Relaxed structures from a DFT study of Li on C's site in SiC (F-43m)

They can include metastable forms and reference structures, such as a clean host or a free molecule. Learned potentials proposed many of the starting structures, and made any amorphous part.

A periodic cell (C71LiSi72, atomic moments summing to 0.5 μB), relaxed in r2SCAN:
144
Lattice="-8.7134 -6.535 6.535 -8.7134 -6.535 -6.535 8.7134 -6.535 6.535" pbc="T T T"
C -9.797 -7.602 -5.414
Si -8.722 -8.713 -4.353
Si -6.463 -6.691 -4.349
C -5.428 -5.455 -3.266
C -7.63 -7.66 -3.241
Si -10.895 -8.711 -2.178
Si -6.532 -8.73 -2.165
Si -4.345 -6.542 -2.174
C -11.976 -9.8 -1.089
C -7.627 -9.812 -1.081
C -3.294 -9.793 -1.102
C -9.805 -7.626 -1.087
C -5.451 -7.62 -1.091
C -3.262 -5.437 -1.09
Si -4.358 -13.069 0.001
Si -10.882 -10.888 -0.005
Si -6.538 -10.896 0.003
Si -2.209 -10.87 -0.018
Si -8.714 -8.714 0.001
Si -4.367 -8.707 0
Si -0.008 -8.714 -0.005
Si -6.539 -6.537 0.002
Si -2.18 -6.532 -0.002
Si -4.354 -4.354 0.003
Si -2.158 -2.154 0.012
Si 0.014 -12.836 0.208
C -11.962 -11.988 1.084
C -7.627 -11.98 1.09
C -3.274 -11.978 1.09
C -9.8 -9.799 1.095
C -5.452 -9.802 1.088
C -1.164 -9.747 1.064
C -7.626 -7.625 1.091
C -3.288 -7.607 1.085
C 1.084 -7.62 1.081
C -5.454 -5.439 1.086
C -1.084 -5.442 1.081
C -3.263 -3.258 1.084
C 1.088 -3.26 1.091
Li 2.063 -11.038 2.033
Si -0.243 -11.027 2.053
Si -10.879 -13.074 2.182
Si -6.537 -13.066 2.174
Si -2.208 -13.086 2.197
Si -13.008 -10.895 2.173
Si -8.709 -10.879 2.189
Si -4.362 -10.889 2.178
Si -10.88 -8.702 2.187
Si -6.537 -8.711 2.182
Si -2.209 -8.689 2.179
Si 2.169 -8.682 2.162
Si -8.709 -6.533 2.185
Si -4.366 -6.526 2.177
Si -0.005 -6.532 2.172
Si -2.171 -4.353 2.167
Si 2.171 -4.353 2.178
C 1.062 -9.87 3.2
C -3.249 -5.446 3.244
C -11.972 -14.161 3.268
C -3.294 -14.17 3.275
C -7.625 -14.149 3.257
C -9.8 -11.972 3.271
C -5.452 -11.978 3.267
C -1.17 -12.005 3.328
C -11.972 -9.793 3.272
C -7.627 -9.775 3.291
C -3.279 -9.798 3.271
C -9.794 -7.613 3.284
C -5.452 -7.623 3.267
C -1.089 -7.627 3.26
C 3.263 -7.628 3.269
C 1.084 -5.447 3.265
C -1.094 -3.267 3.268
C 3.268 -3.274 3.267
Si -6.532 -15.234 4.341
Si -0.014 -8.747 4.323
Si -2.171 -6.533 4.35
Si -4.323 -4.35 4.325
Si -8.722 -17.419 4.353
Si -10.892 -15.249 4.357
Si -8.713 -13.066 4.355
Si -4.368 -13.069 4.362
Si -0.011 -13.073 4.356
Si -10.88 -10.878 4.364
Si -6.537 -10.883 4.356
Si -2.212 -10.889 4.382
Si 2.169 -10.906 4.389
Si -8.699 -8.657 4.411
Si -4.363 -8.709 4.358
Si 4.359 -8.71 4.36
Si -6.532 -6.533 4.365
Si 2.169 -6.537 4.355
Si -0.003 -4.355 4.353
Si 4.349 -4.363 4.353
C -7.632 -16.309 5.407
C -9.803 -14.157 5.442
C -5.451 -14.158 5.449
C -7.625 -11.974 5.443
C 1.08 -11.986 5.449
C -5.452 -9.797 5.446
C -1.092 -9.809 5.444
C 3.265 -9.802 5.442
C -3.253 -7.63 5.438
C 1.083 -7.647 5.425
C -5.368 -5.463 5.376
C 3.261 -5.452 5.445
C -1.085 -5.446 5.444
C -9.807 -18.477 5.457
C -3.291 -11.982 5.463
C -9.794 -9.783 5.455
C 5.451 -7.619 5.45
C -7.62 -7.531 5.537
Si -6.484 -17.451 6.37
Si -4.355 -15.247 6.529
Si -6.54 -13.064 6.53
Si -2.184 -13.07 6.537
Si -8.709 -10.883 6.535
Si -4.37 -10.89 6.543
Si -0.007 -10.895 6.539
Si -6.535 -8.702 6.538
Si -2.173 -8.717 6.535
Si 2.172 -8.716 6.533
Si -4.335 -6.545 6.523
Si 0.001 -6.541 6.527
C -5.438 -16.346 7.613
C -3.267 -14.16 7.63
C -5.456 -11.98 7.63
C -1.087 -11.988 7.626
C -3.25 -9.822 7.622
C 1.086 -9.805 7.623
C -5.374 -7.686 7.609
C -1.084 -7.625 7.622
C 3.262 -7.624 7.618
Si -4.358 -13.067 8.714
Si -2.174 -10.901 8.714
Si 2.174 -10.892 8.716
Si -4.325 -8.743 8.719
Si 0 -8.714 8.713
Si 4.35 -8.716 8.707
C -3.265 -11.986 9.808
C 1.089 -11.978 9.809
C -1.094 -9.8 9.796
C 3.268 -9.801 9.795
Si -2.163 -13.058 10.911

A periodic cell (C71LiSi72, charge +2, atomic moments summing to 0.5 μB), relaxed in r2SCAN:
144
Lattice="-8.7134 -6.535 6.535 -8.7134 -6.535 -6.535 8.7134 -6.535 6.535" pbc="T T T"
C -9.802 -7.612 -5.423
Si -6.416 -6.708 -4.295
C -7.638 -7.625 -3.277
C -5.452 -5.443 -3.282
Si -10.889 -8.711 -2.18
Si -6.529 -8.728 -2.167
Si -4.338 -6.549 -2.165
C -11.975 -9.802 -1.091
C -7.628 -9.802 -1.092
C -3.277 -9.799 -1.095
C -9.802 -7.626 -1.088
C -5.451 -7.62 -1.095
C -3.267 -5.439 -1.094
Si -4.365 -13.069 0
Si -10.877 -10.888 -0.006
Si -6.539 -10.893 0.001
Si -2.205 -10.882 -0.002
Si -8.713 -8.714 0.003
Si -4.364 -8.713 0
Si -0.003 -8.712 0.002
Si -6.538 -6.539 0.007
Si -2.177 -6.536 -0.002
Si -4.355 -4.355 0.004
Si -2.183 -2.177 -0.002
C -11.965 -11.988 1.082
C -7.625 -11.979 1.09
C -3.273 -11.981 1.089
C -9.801 -9.8 1.094
C -5.45 -9.802 1.086
C -1.135 -9.775 1.075
C -7.626 -7.625 1.09
C -3.279 -7.616 1.082
C 1.084 -7.619 1.081
C -5.448 -5.443 1.085
C -1.088 -5.444 1.081
C -3.264 -3.263 1.088
C 1.087 -3.266 1.09
Li 2.069 -10.992 2.058
Si -10.875 -13.074 2.181
Si -6.537 -13.068 2.176
Si -2.211 -13.075 2.191
Si -12.994 -10.889 2.171
Si -8.71 -10.888 2.182
Si -4.367 -10.891 2.178
Si -0.208 -10.871 2.231
Si -10.88 -8.706 2.182
Si -6.537 -8.715 2.176
Si -2.209 -8.692 2.187
Si 2.173 -8.65 2.175
Si -8.711 -6.535 2.178
Si -4.362 -6.532 2.173
Si -0.005 -6.53 2.175
Si -2.172 -4.357 2.169
Si 2.174 -4.36 2.179
Si -0.009 -2.195 2.176
C 1.073 -9.822 3.249
C -3.252 -5.45 3.249
C -11.977 -14.159 3.265
C -7.624 -14.16 3.267
C -3.28 -14.167 3.271
C -9.8 -11.977 3.272
C -5.449 -11.982 3.267
C -1.155 -12.001 3.318
C -11.972 -9.796 3.273
C -7.625 -9.791 3.278
C -3.279 -9.801 3.27
C -9.798 -7.615 3.279
C -5.449 -7.627 3.263
C -1.09 -7.626 3.261
C 3.268 -7.619 3.273
C 1.085 -5.447 3.265
C -1.091 -3.268 3.266
C 3.266 -3.267 3.264
Si -6.526 -15.239 4.342
Si -6.529 -6.538 4.339
Si -4.319 -4.347 4.319
Si -10.888 -15.251 4.36
Si -8.71 -13.07 4.356
Si -4.364 -13.069 4.358
Si -0.013 -13.068 4.369
Si -10.88 -10.886 4.361
Si -6.537 -10.893 4.353
Si -2.218 -10.883 4.388
Si 2.166 -10.891 4.419
Si -8.713 -8.702 4.367
Si -4.364 -8.712 4.356
Si -0.019 -8.71 4.361
Si 4.356 -8.711 4.358
Si -2.172 -6.533 4.352
Si 2.171 -6.529 4.361
Si -0.001 -4.359 4.355
Si 4.351 -4.358 4.358
C -7.628 -16.345 5.44
C -9.798 -14.163 5.446
C -5.45 -14.162 5.448
C -7.624 -11.978 5.444
C -5.449 -9.805 5.444
C -1.092 -9.807 5.448
C 3.269 -9.8 5.448
C -3.257 -7.631 5.438
C 1.086 -7.631 5.44
C 5.447 -7.621 5.447
C -5.384 -5.471 5.385
C -1.086 -5.446 5.443
C 3.264 -5.445 5.445
C -9.795 -18.491 5.463
C -3.285 -11.986 5.461
C 1.08 -11.986 5.452
C -9.797 -9.791 5.453
C -7.613 -7.585 5.486
Si -6.4 -17.385 6.359
Si -4.339 -15.231 6.522
Si -6.536 -13.062 6.53
Si -2.179 -13.069 6.538
Si -8.711 -10.893 6.533
Si -4.366 -10.894 6.541
Si -0.007 -10.892 6.545
Si -6.535 -8.732 6.529
Si -2.173 -8.714 6.538
Si 2.173 -8.71 6.539
Si -4.325 -6.542 6.519
Si 0.001 -6.534 6.535
Si 8.656 -6.54 6.536
C -5.435 -16.335 7.622
C -3.265 -14.158 7.632
C -5.451 -11.981 7.63
C -1.09 -11.984 7.628
C -3.26 -9.812 7.622
C 1.088 -9.804 7.623
C -5.412 -7.657 7.596
C -1.085 -7.626 7.625
C 3.265 -7.624 7.622
Si -4.355 -13.064 8.716
Si -2.174 -10.896 8.716
Si 2.177 -10.892 8.71
Si -4.328 -8.741 8.722
Si 0.003 -8.714 8.712
Si 4.351 -8.713 8.709
C -3.265 -11.978 9.809
C 1.09 -11.981 9.804
C -1.089 -9.803 9.803
C 3.269 -9.805 9.797
Si -2.181 -13.07 10.895
Si 0 -10.89 10.879

A periodic cell (C35LiSi36, charge +3), relaxed in HSE06:
72
Lattice="0 -4.3567 8.7134 8.7134 0 4.3567 -4.3567 8.7134 0" pbc="T T T"
C -1.116 3.274 1.064
Li 2.085 2.085 2.087
Si -2.214 4.371 2.183
Si 0.01 6.511 2.18
Si 2.287 -0.205 2.288
Si -0.209 2.292 2.291
C 1.087 3.253 3.249
C 1.062 -1.117 3.274
C -1.119 1.066 3.273
C 3.253 1.082 3.25
C -1.096 5.436 3.26
C 3.267 5.444 3.265
C 1.085 7.617 3.258
Si 6.513 2.17 4.348
Si 4.349 4.345 4.35
Si 2.168 6.524 4.343
Si -0.01 -0.007 4.366
Si 4.367 -0.023 4.361
Si 2.17 2.171 4.425
Si -0.022 4.359 4.364
Si -2.179 6.505 4.375
C 3.261 -1.097 5.436
C 1.071 1.081 5.447
C 5.433 1.085 5.434
C -1.097 3.256 5.439
C 3.266 3.263 5.445
C -3.278 5.433 5.442
C 1.1 5.435 5.428
C 5.43 5.44 5.434
C 3.269 7.629 5.455
Si -0.013 -2.185 6.506
Si 2.184 0.013 6.513
Si 6.508 -0.007 6.525
Si -0.014 2.174 6.54
Si 4.353 2.175 6.533
Si -2.188 4.344 6.513
Si 2.176 4.35 6.534
Si 0.02 6.536 6.505
Si 4.342 6.509 6.528
C 1.062 -1.086 7.598
C 5.438 -1.1 7.615
C -1.099 1.078 7.617
C 3.259 1.083 7.616
C -3.258 3.269 7.628
C 1.081 3.262 7.614
C 5.437 3.262 7.62
C -1.08 5.421 7.597
C 3.26 5.437 7.615
Si 2.291 -2.068 8.505
Si 6.54 -2.185 8.696
Si -0.009 0.009 8.704
Si 4.362 0.008 8.687
Si -2.187 2.149 8.703
Si 2.175 2.182 8.697
Si 6.5 2.183 8.731
Si 0.015 4.347 8.705
Si 4.344 4.35 8.705
C 5.459 -3.28 9.788
C 3.253 -1.107 9.797
C 7.614 -1.095 9.79
C 1.081 1.09 9.784
C 5.431 1.077 9.812
C -1.085 3.242 9.775
C 3.264 3.258 9.796
Si 4.428 -2.191 10.878
Si 6.534 -0.008 10.886
Si 2.172 0.066 10.878
Si 4.343 2.168 10.875
Si 2.177 4.336 10.876
C 7.626 -3.258 11.982
C 5.443 -1.095 11.975
Si 4.27 4.269 12.981

A periodic cell (C35LiSi36, charge +2, net moment 1 μB), relaxed in HSE06:
72
Lattice="0 -4.3567 8.7134 8.7134 0 4.3567 -4.3567 8.7134 0" pbc="T T T"
C -1.142 3.276 1.061
Li 2.055 2.061 2.044
Si 2.283 -0.2 2.246
Si -0.222 2.191 2.233
Si -2.217 4.356 2.174
Si 0.01 6.505 2.173
C 3.241 1.077 3.235
C 1.069 3.232 3.235
C -1.101 5.429 3.248
C 1.056 -1.115 3.25
C -1.168 1.048 3.303
C 3.26 5.444 3.262
C 1.083 7.614 3.253
Si 4.352 -0.029 4.35
Si 6.503 2.171 4.345
Si -0.024 4.338 4.341
Si 4.339 4.341 4.344
Si 2.171 6.526 4.341
Si 4.293 8.687 4.338
Si -0.028 -0.016 4.357
Si 2.153 2.162 4.406
Si -2.183 6.502 4.355
C 3.253 -1.105 5.425
C 1.065 1.064 5.44
C 5.423 1.075 5.428
C -1.101 3.242 5.429
C 3.259 3.249 5.433
C -3.281 5.428 5.432
C 1.1 5.427 5.406
C 5.423 5.434 5.428
C 3.258 7.627 5.456
Si -0.013 -2.193 6.507
Si 2.175 -0.01 6.518
Si 6.49 -0.023 6.534
Si -0.016 2.164 6.53
Si 4.341 2.162 6.529
Si -2.182 4.336 6.504
Si 2.171 4.342 6.517
Si 0.017 6.52 6.488
Si 4.331 6.502 6.518
C 1.065 -1.108 7.601
C 5.42 -1.114 7.615
C -1.1 1.066 7.609
C 3.252 1.071 7.615
C 1.089 3.247 7.603
C -3.265 3.289 7.647
C 5.425 3.251 7.613
C -1.044 5.401 7.554
C 3.252 5.427 7.609
Si 2.301 -2.139 8.515
Si 6.53 -2.194 8.691
Si -0.012 -0.012 8.704
Si 4.347 -0.005 8.694
Si -2.191 2.143 8.694
Si 2.175 2.172 8.697
Si 6.49 2.17 8.727
Si 0.02 4.335 8.687
Si 4.341 4.341 8.697
C 5.453 -3.29 9.788
C 3.258 -1.109 9.794
C 7.605 -1.109 9.79
C 1.08 1.078 9.783
C 5.412 1.08 9.817
C -1.075 3.224 9.761
C 3.261 3.257 9.797
Si 4.414 -2.193 10.87
Si 2.166 0.044 10.878
Si 6.522 -0.011 10.878
Si 4.341 2.178 10.891
Si 2.181 4.337 10.882
C 7.624 -3.257 11.987
C 5.433 -1.099 11.968

A periodic cell (C35LiSi36, charge +1, net moment 2 μB), relaxed in HSE06:
72
Lattice="0 -4.3567 8.7134 8.7134 0 4.3567 -4.3567 8.7134 0" pbc="T T T"
Si 0.002 0.087 0.045
C -1.154 3.291 1.055
Li 2.053 2.007 2.026
Si 2.236 -0.199 2.245
Si -0.209 2.149 2.158
Si -2.216 4.364 2.172
Si 0.017 6.497 2.174
C 1.068 3.208 3.208
C 1.066 -1.159 3.306
C -1.156 1.056 3.3
C 3.267 1.061 3.26
C -1.095 5.422 3.256
C 3.257 5.435 3.257
C 1.091 7.61 3.257
Si -0.02 -0.02 4.35
Si 6.503 2.174 4.338
Si -0.013 4.324 4.328
Si 4.34 4.345 4.346
Si 2.191 6.537 4.344
Si 4.362 -0.023 4.351
Si 2.166 2.156 4.385
Si -2.181 6.49 4.375
C 3.264 -1.106 5.43
C 1.07 1.079 5.425
C 5.435 1.077 5.438
C -1.1 3.246 5.428
C 3.256 3.251 5.432
C 1.108 5.425 5.402
C 5.417 5.442 5.434
C -3.28 5.417 5.451
C 3.279 7.646 5.457
Si -0.024 -2.184 6.505
Si 2.175 0.004 6.499
Si 6.507 -0.017 6.535
Si -0.017 2.163 6.525
Si 4.349 2.166 6.527
Si -2.184 4.332 6.521
Si 2.17 4.342 6.522
Si 0.018 6.517 6.494
Si 4.337 6.518 6.533
C 1.059 -1.065 7.554
C 5.425 -1.112 7.612
C -1.11 1.076 7.608
C 3.256 1.074 7.609
C 1.081 3.248 7.606
C 5.428 3.258 7.617
C -1.05 5.409 7.556
C 3.25 5.428 7.612
C -3.27 3.303 7.666
Si 2.197 -2.171 8.499
Si 6.525 -2.193 8.694
Si -0.018 -0.01 8.691
Si 4.338 -0.016 8.696
Si -2.191 2.16 8.707
Si 2.173 2.168 8.699
Si 6.495 2.169 8.725
Si -0.001 4.332 8.697
Si 4.341 4.344 8.708
C 5.448 -3.294 9.786
C 3.24 -1.136 9.774
C 7.598 -1.101 9.784
C 1.087 1.065 9.778
C 5.406 1.084 9.82
C -1.057 3.202 9.782
C 3.257 3.255 9.799
Si 4.399 -2.206 10.87
Si 2.168 0.02 10.865
Si 6.517 -0.009 10.878
Si 4.342 2.189 10.906
Si 2.183 4.342 10.888
C 7.615 -3.252 11.977
C 5.421 -1.099 11.963

A periodic cell (C35LiSi36, net moment 1 μB), relaxed in HSE06:
72
Lattice="0 -4.3567 8.7134 8.7134 0 4.3567 -4.3567 8.7134 0" pbc="T T T"
Si -0.005 0.209 0.183
C -1.169 3.307 1.048
Si -0.248 2.028 2.042
Li 2.055 2.01 2.017
Si 2.239 -0.183 2.196
Si -2.214 4.365 2.167
Si 0.024 6.499 2.174
C 1.055 3.179 3.18
C 1.069 -1.151 3.289
C -1.178 1.05 3.317
C 3.272 1.06 3.254
C -1.093 5.422 3.251
C 3.254 5.44 3.259
C 1.097 7.612 3.259
Si -0.022 -0.016 4.343
Si 4.36 -0.023 4.346
Si 6.501 2.181 4.33
Si -0.015 4.303 4.307
Si 4.335 4.35 4.344
Si 2.16 2.151 4.371
Si -2.178 6.498 4.364
Si 2.197 6.54 4.351
C 3.265 -1.106 5.429
C 1.074 1.074 5.426
C 5.436 1.077 5.438
C -1.102 3.244 5.428
C 3.254 3.248 5.428
C -3.274 5.422 5.447
C 1.108 5.416 5.388
C 5.413 5.443 5.436
C 3.263 7.634 5.466
Si -0.021 -2.185 6.511
Si 2.176 -0.004 6.511
Si 6.5 -0.03 6.543
Si -0.015 2.163 6.522
Si 4.347 2.163 6.526
Si -2.187 4.333 6.531
Si 2.171 4.344 6.515
Si 0.02 6.507 6.487
Si 4.329 6.521 6.528
C -1.03 5.401 7.54
C 1.064 -1.074 7.563
C 5.414 -1.118 7.618
C -1.108 1.077 7.603
C 3.258 1.074 7.615
C 1.092 3.243 7.603
C 5.426 3.257 7.614
C 3.252 5.423 7.616
C -3.28 3.344 7.707
Si 2.213 -2.211 8.526
Si 6.524 -2.196 8.695
Si -0.017 -0.011 8.693
Si 4.336 -0.017 8.707
Si -2.196 2.169 8.704
Si 2.179 2.167 8.706
Si 6.495 2.166 8.729
Si 0.008 4.328 8.692
Si 4.345 4.344 8.711
C 5.449 -3.295 9.789
C 3.257 -1.126 9.774
C 7.6 -1.101 9.782
C 1.093 1.062 9.782
C 5.399 1.099 9.831
C -1.037 3.188 9.776
C 3.263 3.258 9.805
Si 4.399 -2.2 10.869
Si 2.17 0.009 10.866
Si 6.514 -0.003 10.873
Si 4.349 2.216 10.938
Si 2.193 4.349 10.897
C 7.613 -3.241 11.975
C 5.417 -1.089 11.961

A periodic cell (C35LiSi36, charge -1), relaxed in HSE06:
72
Lattice="0 -4.3567 8.7134 8.7134 0 4.3567 -4.3567 8.7134 0" pbc="T T T"
Si 0.31 0.332 0.321
C -1.189 3.332 1.055
Li 1.933 1.923 1.923
Si 2.114 -0.251 2.12
Si -0.252 2.103 2.094
Si -2.223 4.381 2.171
Si 0.038 6.498 2.182
C 3.219 1.032 3.211
C 1.053 3.206 3.194
C 1.061 -1.196 3.335
C -1.193 1.059 3.319
C -1.09 5.425 3.262
C 3.257 5.445 3.261
C 1.108 7.62 3.266
Si -0.029 -0.023 4.338
Si 4.339 -0.019 4.325
Si 2.155 2.15 4.338
Si 6.514 2.177 4.327
Si 0.001 4.32 4.318
Si 4.336 4.35 4.342
Si -2.182 6.486 4.386
Si 2.234 6.581 4.368
C 3.267 -1.103 5.43
C 1.071 1.084 5.405
C 5.425 1.079 5.425
C -1.092 3.244 5.419
C 3.249 3.243 5.419
C 1.124 5.437 5.395
C 5.405 5.451 5.438
C -3.272 5.407 5.465
C 3.311 7.682 5.476
Si -0.029 -2.185 6.519
Si 2.174 0.016 6.49
Si 6.511 -0.024 6.528
Si -0.015 2.158 6.516
Si 4.347 2.165 6.519
Si -2.174 4.315 6.536
Si 2.169 4.34 6.515
Si 0.027 6.513 6.491
Si 4.317 6.528 6.537
C 1.063 -1.033 7.521
C -1.018 5.404 7.533
C 5.417 -1.11 7.617
C -1.105 1.063 7.595
C 3.259 1.078 7.611
C 1.088 3.239 7.605
C 5.422 3.26 7.617
C 3.244 5.412 7.622
C -3.24 3.315 7.689
Si 2.111 -2.254 8.463
Si 6.515 -2.199 8.697
Si -0.016 -0.012 8.687
Si 4.32 -0.031 8.707
Si -2.184 2.161 8.696
Si 2.182 2.169 8.712
Si 6.486 2.163 8.734
Si 0.005 4.325 8.703
Si 4.343 4.343 8.721
C 5.453 -3.299 9.802
C 3.215 -1.162 9.755
C 7.591 -1.104 9.776
C 1.1 1.056 9.784
C 5.39 1.088 9.831
C -1.021 3.161 9.783
C 3.264 3.26 9.818
Si 4.357 -2.218 10.859
Si 2.174 -0.004 10.865
Si 6.505 -0.016 10.873
Si 4.364 2.222 10.95
Si 2.228 4.371 10.937
C 7.664 -3.232 12.023
C 5.4 -1.105 11.954

A periodic cell (C35LiSi36, charge +1), relaxed in HSE06:
72
Lattice="0 -4.3567 8.7134 8.7134 0 4.3567 -4.3567 8.7134 0" pbc="T T T"
C -1.168 3.293 1.053
Si -0.243 2.038 2.052
Li 2.107 2.07 2.079
Si 2.328 -0.137 2.17
Si -2.22 4.359 2.167
Si 0.017 6.492 2.169
C 1.079 -1.081 3.212
C 1.049 3.182 3.198
C -1.103 5.425 3.246
C -1.172 1.049 3.309
C 3.285 1.076 3.263
C 3.25 5.441 3.264
C 1.082 7.606 3.252
Si -0.015 -0.008 4.339
Si 6.494 2.18 4.331
Si -0.034 4.303 4.315
Si 4.336 4.35 4.343
Si -2.182 6.523 4.336
Si 2.166 6.52 4.345
Si 4.365 -0.025 4.355
Si 2.156 2.15 4.399
Si 8.583 0.119 4.473
C 3.259 -1.106 5.428
C 5.433 1.076 5.439
C -1.112 3.243 5.437
C 3.257 3.25 5.431
C -3.277 5.44 5.422
C 1.092 5.404 5.391
C 5.416 5.444 5.43
C 1.073 1.055 5.452
C 3.219 7.605 5.461
Si -0.018 -2.198 6.513
Si 2.175 -0.032 6.538
Si 6.489 -0.033 6.547
Si -0.016 2.162 6.529
Si 4.342 2.16 6.528
Si -2.2 4.344 6.521
Si 2.174 4.346 6.514
Si 0.02 6.508 6.482
Si 4.328 6.524 6.51
C -1.035 5.395 7.544
C 1.073 -1.146 7.636
C 5.41 -1.117 7.623
C -1.103 1.073 7.61
C 3.256 1.065 7.62
C 1.101 3.241 7.598
C 5.421 3.255 7.613
C 3.26 5.433 7.609
C -3.299 3.35 7.705
Si 2.326 -2.193 8.58
Si 6.532 -2.193 8.692
Si -0.019 -0.021 8.709
Si 4.35 -0.002 8.711
Si -2.201 2.167 8.698
Si 2.178 2.164 8.703
Si 6.494 2.17 8.726
Si 0.022 4.323 8.678
Si 4.34 4.344 8.702
C 5.446 -3.292 9.776
C 3.281 -1.102 9.8
C 7.616 -1.101 9.782
C 1.089 1.061 9.784
C 5.408 1.101 9.832
C -1.033 3.193 9.755
C 3.258 3.257 9.798
Si 4.427 -2.191 10.876
Si 2.165 0.025 10.881
Si 6.525 -0.001 10.872
Si 4.339 2.21 10.927
Si 2.17 4.338 10.876
C 7.581 -3.25 11.95
C 5.43 -1.082 11.964

A periodic cell (C35LiSi36, charge +3), relaxed in DD-RSH-CAM:
72
Lattice="0 -4.3567 8.7134 8.7134 0 4.3567 -4.3567 8.7134 0" pbc="T T T"
C -1.117 3.274 1.064
Li 2.086 2.087 2.089
Si -2.215 4.371 2.183
Si 0.01 6.51 2.18
Si 2.288 -0.205 2.29
Si -0.209 2.294 2.292
C 1.062 -1.118 3.274
C -1.119 1.065 3.273
C 3.254 1.083 3.251
C 1.089 3.254 3.251
C -1.097 5.436 3.26
C 3.267 5.443 3.265
C 1.085 7.617 3.257
Si 6.513 2.17 4.348
Si 4.349 4.344 4.35
Si 2.167 6.523 4.342
Si -0.009 -0.006 4.366
Si 4.367 -0.023 4.361
Si 2.17 2.171 4.425
Si -0.022 4.359 4.364
Si -2.178 6.505 4.375
C 3.261 -1.097 5.436
C 1.071 1.082 5.447
C 5.433 1.085 5.434
C -1.098 3.255 5.44
C 3.266 3.263 5.445
C -3.278 5.433 5.442
C 1.1 5.435 5.428
C 5.43 5.44 5.433
C 3.268 7.628 5.455
Si -0.012 -2.184 6.505
Si 2.184 0.013 6.513
Si 6.508 -0.007 6.525
Si -0.014 2.174 6.54
Si 4.353 2.175 6.533
Si -2.188 4.345 6.513
Si 2.176 4.35 6.534
Si 0.021 6.537 6.505
Si 4.342 6.509 6.528
C 1.062 -1.085 7.598
C 5.438 -1.099 7.615
C -1.099 1.078 7.618
C 3.259 1.083 7.616
C -3.257 3.267 7.627
C 1.081 3.263 7.614
C 5.436 3.261 7.62
C -1.08 5.42 7.596
C 3.26 5.437 7.614
Si 2.292 -2.066 8.505
Si 6.54 -2.184 8.696
Si -0.009 0.009 8.705
Si 4.362 0.008 8.686
Si -2.187 2.149 8.703
Si 2.174 2.182 8.697
Si 6.499 2.184 8.731
Si 0.014 4.348 8.705
Si 4.344 4.35 8.705
C 5.459 -3.28 9.787
C 3.254 -1.106 9.798
C 7.614 -1.095 9.79
C 1.081 1.09 9.784
C 5.431 1.077 9.812
C -1.085 3.241 9.775
C 3.264 3.258 9.795
Si 4.429 -2.191 10.877
Si 6.535 -0.008 10.886
Si 2.171 0.066 10.877
Si 4.342 2.167 10.874
Si 2.177 4.335 10.875
C 7.625 -3.257 11.98
C 5.443 -1.095 11.975
Si 4.267 4.266 12.978

A periodic cell (C35LiSi36, charge +2, net moment 1 μB), relaxed in DD-RSH-CAM:
72
Lattice="0 -4.3567 8.7134 8.7134 0 4.3567 -4.3567 8.7134 0" pbc="T T T"
C -1.143 3.276 1.06
Li 2.058 2.062 2.047
Si 2.285 -0.201 2.249
Si -0.221 2.195 2.234
Si -2.217 4.355 2.175
Si 0.009 6.505 2.174
C 3.243 1.078 3.237
C 1.072 3.233 3.237
C -1.101 5.428 3.248
C 1.055 -1.116 3.251
C -1.167 1.047 3.302
C 3.261 5.443 3.262
C 1.083 7.614 3.253
Si 6.503 2.17 4.345
Si -0.025 4.337 4.341
Si 4.339 4.34 4.344
Si 2.17 6.525 4.34
Si 4.289 8.683 4.333
Si -0.027 -0.016 4.356
Si 4.352 -0.029 4.351
Si 2.154 2.161 4.407
Si -2.183 6.502 4.355
C 3.253 -1.106 5.426
C 1.065 1.064 5.441
C 5.423 1.075 5.429
C -1.101 3.241 5.429
C 3.259 3.249 5.433
C -3.281 5.427 5.431
C 1.1 5.427 5.407
C 5.423 5.434 5.428
C 3.258 7.625 5.457
Si -0.013 -2.193 6.506
Si 2.175 -0.01 6.518
Si 6.491 -0.023 6.534
Si -0.016 2.164 6.531
Si 4.341 2.162 6.529
Si -2.182 4.336 6.504
Si 2.171 4.342 6.517
Si 0.016 6.52 6.489
Si 4.331 6.501 6.518
C 1.063 -1.108 7.6
C 5.42 -1.114 7.615
C -1.1 1.066 7.609
C 3.251 1.071 7.615
C 1.088 3.248 7.604
C -3.264 3.287 7.645
C 5.425 3.251 7.613
C -1.046 5.401 7.555
C 3.252 5.427 7.609
Si 2.302 -2.134 8.514
Si 6.531 -2.194 8.69
Si -0.012 -0.011 8.705
Si 4.347 -0.006 8.694
Si -2.191 2.142 8.694
Si 2.175 2.172 8.697
Si 6.49 2.17 8.727
Si 0.019 4.335 8.688
Si 4.341 4.341 8.697
C 5.453 -3.289 9.787
C 3.259 -1.108 9.796
C 7.605 -1.109 9.789
C 1.08 1.078 9.783
C 5.412 1.079 9.816
C -1.075 3.223 9.761
C 3.261 3.256 9.796
Si 4.415 -2.193 10.87
Si 2.166 0.045 10.878
Si 6.522 -0.011 10.877
Si 4.34 2.177 10.889
Si 2.18 4.335 10.881
C 7.622 -3.256 11.985
C 5.433 -1.099 11.968
